Relaxed structures: NiO2

One point defect at a time was put into strained NiO2: O vacancy; Ni vacancy. The perfect cell has 27 atoms. Its lattice was held, and the atoms relaxed.

A neutral O vacancy in NiO2 (P-3m1), under -0.5% of biaxial strain in the (0001) plane, 27-atom cell, relaxed in PBE+D3(BJ) (VASP):
{"group": "R3m", "cell": {"a": 8.412, "c": 13.228}, "sites": [["Ni", "9b", 0.1097, 0.2193, 0.7233], ["Ni", "9b", 0.1104, 0.5552, 0.0553], ["Ni", "9b", 0.111, 0.222, 0.0554], ["O", "3a", 0, 0, 0.3173], ["O", "3a", 0, 0, 0.9833], ["O", "9b", 0.218, 0.109, 0.7923], ["O", "9b", 0.2182, 0.1091, 0.1281], ["O", "9b", 0.2217, 0.1108, 0.4608], ["O", "18c", 0.0002, 0.3317, 0.6505]]}

A neutral Ni vacancy in NiO2 (P-3m1), under -0.5% of biaxial strain in the (0001) plane, 27-atom cell, spin-polarized, relaxed in PBE+D3(BJ) (VASP):
{"group": "R-3m", "cell": {"a": 8.412, "c": 13.228}, "sites": [["Ni", "6c", 0, 0, 0.1688], ["Ni", "18g", 0, 0.3294, 0.5], ["O", "18h", 0.0973, 0.5487, 0.2405], ["O", "18h", 0.1091, 0.5545, 0.9067], ["O", "18h", 0.1102, 0.2204, 0.9038]]}
